Relaxed structures: CoSbS

One point defect at a time was put into CoSbS: Sb-on-S antisite; Co vacancy; S-on-Sb antisite. The perfect cell has 24 atoms. Its lattice was held, and the atoms relaxed.

A neutral Sb-on-S antisite in CoSbS (P213), 24-atom cell, relaxed in r2SCAN (VASP):
{"group": "R3", "cell": {"a": 8.239, "c": 20.182}, "sites": [["Co", "3a", 0, 0, 0.0086], ["Co", "3a", 0, 0, 0.5085], ["Co", "9b", 0.0136, 0.4875, 0.4961], ["Co", "9b", 0.1482, 0.3369, 0.3315], ["S", "3a", 0, 0, 0.813], ["S", "9b", 0.0029, 0.2499, 0.5634], ["S", "9b", 0.0036, 0.253, 0.0625], ["Sb", "3a", 0, 0, 0.1797], ["Sb", "3a", 0, 0, 0.3139], ["Sb", "3a", 0, 0, 0.6893], ["Sb", "9b", 0.0013, 0.7496, 0.9374], ["Sb", "9b", 0.0047, 0.7504, 0.438]]}

A neutral Sb-on-S antisite in CoSbS (P213), 24-atom cell, relaxed in PBEsol (VASP):
{"group": "R3", "cell": {"a": 8.138, "c": 19.934}, "sites": [["Co", "3a", 0, 0, 0.0106], ["Co", "3a", 0, 0, 0.5097], ["Co", "9b", 0.016, 0.4842, 0.4958], ["Co", "9b", 0.144, 0.3369, 0.3307], ["S", "3a", 0, 0, 0.8143], ["S", "9b", 0.0002, 0.2482, 0.5629], ["S", "9b", 0.0017, 0.2515, 0.0623], ["Sb", "3a", 0, 0, 0.1781], ["Sb", "3a", 0, 0, 0.3143], ["Sb", "3a", 0, 0, 0.6884], ["Sb", "9b", 0.0043, 0.7514, 0.9379], ["Sb", "9b", 0.0094, 0.7521, 0.4386]]}

A neutral Co vacancy in CoSbS (P213), 24-atom cell, relaxed in r2SCAN (VASP):
{"group": "R3", "cell": {"a": 8.239, "c": 20.182}, "sites": [["Co", "3a", 0, 0, 0.5098], ["Co", "9b", 0.014, 0.4979, 0.9975], ["Co", "9b", 0.0152, 0.49, 0.4967], ["S", "3a", 0, 0, 0.3101], ["S", "3a", 0, 0, 0.8099], ["S", "9b", 0.0018, 0.2516, 0.5639], ["S", "9b", 0.067, 0.3993, 0.7297], ["Sb", "3a", 0, 0, 0.1849], ["Sb", "3a", 0, 0, 0.6859], ["Sb", "9b", 0.0024, 0.756, 0.9376], ["Sb", "9b", 0.086, 0.6719, 0.1043]]}

A neutral Co vacancy in CoSbS (P213), 24-atom cell, relaxed in PBEsol (VASP):
{"group": "R3", "cell": {"a": 8.138, "c": 19.934}, "sites": [["Co", "3a", 0, 0, 0.5117], ["Co", "9b", 0.0166, 0.4957, 0.9964], ["Co", "9b", 0.0171, 0.4873, 0.4962], ["S", "3a", 0, 0, 0.3109], ["S", "3a", 0, 0, 0.8107], ["S", "9b", 0.0702, 0.3998, 0.7286], ["S", "9b", 0.0826, 0.4155, 0.2303], ["Sb", "3a", 0, 0, 0.184], ["Sb", "3a", 0, 0, 0.6839], ["Sb", "9b", 0.007, 0.7615, 0.9396], ["Sb", "9b", 0.0835, 0.6676, 0.1049]]}

A neutral S-on-Sb antisite in CoSbS (P213), 24-atom cell, relaxed in r2SCAN (VASP):
{"group": "R3", "cell": {"a": 8.239, "c": 20.182}, "sites": [["Co", "3a", 0, 0, 0.0072], ["Co", "3a", 0, 0, 0.5089], ["Co", "9b", 0.0141, 0.4894, 0.9963], ["Co", "9b", 0.1557, 0.3454, 0.8319], ["S", "3a", 0, 0, 0.1886], ["S", "3a", 0, 0, 0.3062], ["S", "3a", 0, 0, 0.8134], ["S", "9b", 0.0019, 0.2496, 0.5635], ["S", "9b", 0.006, 0.2491, 0.0625], ["Sb", "3a", 0, 0, 0.688], ["Sb", "9b", 0.0008, 0.751, 0.4376], ["Sb", "9b", 0.0025, 0.7503, 0.9374]]}
